Tetragonal Pd4SiGe3 from first principles

Pd4SiGe3 was modelled from NiSi (Pmmn) by replacing 75% of the Si by Ge in an ordered pattern, then replacing Ni by Pd.

Method
We optimised the atoms and lattice with plane-wave PBE in VASP, keeping the symmetry. For comparison we relaxed it with the machine-learned potential MACE-MPA-0.

Computing times, on virtual CPUs of a shared server
Method | k-points | One run
PBE (VASP) | 9×9×9 | 75 s on 6 CPUs
r2SCAN (VASP) | 9×9×9 | 7.7 min on 2 CPUs
MACE-MPA-0 | n/a | under 1 s on 1 CPU
One run is the wall time to compute the 8-atom cell from scratch, at fixed geometry with those k-points, plus any analysis of its bands, orbitals and charges, which differs between methods.

The density of states is a broadened average over interpolated bands, and can be 20% or more from the value at the Fermi level itself.

Structure
The crystal is tetragonal (I4mm). Its primitive cell in POSCAR format:
Pd4SiGe3
1.0
-3.4875 3.4875 0
-3.4875 -3.4875 0
3.4875 0 5.1739
Ge Si Pd
3 1 4
Direct
0.0813 0.0813 0.1626
0.5813 0.5813 0.1626
0.4184 0.9184 0.8368
0.9154 0.4154 0.8308
0.3321 0.3321 0.6641
0.8321 0.8321 0.6641
0.1639 0.6639 0.3278
0.6755 0.1755 0.3511

Stability
At 0 K, MACE-MPA-0 finds it unstable, with imaginary vibration in a supercell of 64 atoms (down to 34i cm⁻¹).

Properties
Formation energy (eV/atom): PBE gives −0.410, MACE-MPA-0 gives −0.403
Volume per atom (Å³): PBE gives 15.73, MACE-MPA-0 gives 15.50
Bulk modulus (GPa): MACE-MPA-0 gives 112
Density of states at E_F (states/eV per atom): PBE gives 0.26

It has no band gap in PBE.